Crystal record: Al6Te2Se3S (P3m1)

This crystal was built from In6Te2Se3S (P3m1; itself made from InSe by substitution) by replacing In by Al.

Method
We optimised the atoms and lattice with plane-wave rev-vdW-DF2 in VASP, keeping the symmetry. For comparison we relaxed it with the hybrid HSE06+D3(BJ) (VASP) and r2SCAN+D3(BJ) (VASP).

Computing times, on virtual CPUs of a shared Intel Xeon server
Method | k-points | One run
rev-vdW-DF2 (VASP) | 7×7×1 | 2.4 min on 1 CPU
r2SCAN+D3(BJ) (VASP) | 7×7×1 | 2.7 min on 1 CPU
B1WC (VASP) | 4×4×1 | 3.2 min on 2 CPUs
HSE06+D3(BJ) (VASP) | 4×4×1 | 92 s on 12 CPUs
One run is the wall time to compute the 12-atom cell from scratch, at fixed geometry with those k-points, plus any analysis of its bands, orbitals and charges, which differs between methods. Semilocal runs correct the energies, forces and stresses of HSE06+D3(BJ) (VASP) for a coarse k-mesh, and a single run's time leaves them out.

Spin-orbit coupling is left out of the properties listed below, though the crystal holds Te. The formation energy's elemental references include the S8 molecule. HSE06+D3(BJ) (VASP): In tests on layered crystals, this functional made a layer's own lattice about 1% too small, and put the layers about 3% too close. The HSE06+D3(BJ) k-mesh is coarse, which can put its gap about 0.05 eV off.

Structure
data_Al6Te2Se3S
_symmetry_space_group_name_H-M 'P3m1'
_symmetry_Int_Tables_number 156
_cell_length_a 3.847
_cell_length_b 3.847
_cell_length_c 24.783
_cell_angle_alpha 90
_cell_angle_beta 90
_cell_angle_gamma 120
loop_
_atom_site_label
_atom_site_fract_x
_atom_site_fract_y
_atom_site_fract_z
S1 0.3333 0.6667 0.485
Se1 0 0 0.8251
Se2 0.6667 0.3333 0.9554
Se3 0.6667 0.3333 0.1507
Al1 0 0 0.105
Al2 0 0 0.001
Al3 0.6667 0.3333 0.4472
Al4 0.6667 0.3333 0.3433
Al5 0.3333 0.6667 0.7794
Al6 0.3333 0.6667 0.6756
Te1 0 0 0.6189
Te2 0.3333 0.6667 0.2866

Properties
Method | Band gap (eV) | Formation energy (eV/atom) | Volume per atom (Å³) | Bulk modulus (GPa)
rev-vdW-DF2 | 0.89 | −0.620 | 26.47 | 29
HSE06+D3(BJ) | 1.41 | −0.655 | 24.98 | n/a
r2SCAN+D3(BJ) | 1.28 | −0.676 | 26.30 | 29

In rev-vdW-DF2 the gap is indirect; the valence edge is mainly Te p. In Quantum ESPRESSO, rev-vdW-DF2 gives a band gap of 0.98 eV.

Stability
At 0 K, rev-vdW-DF2 finds no imaginary vibration at the zone centre.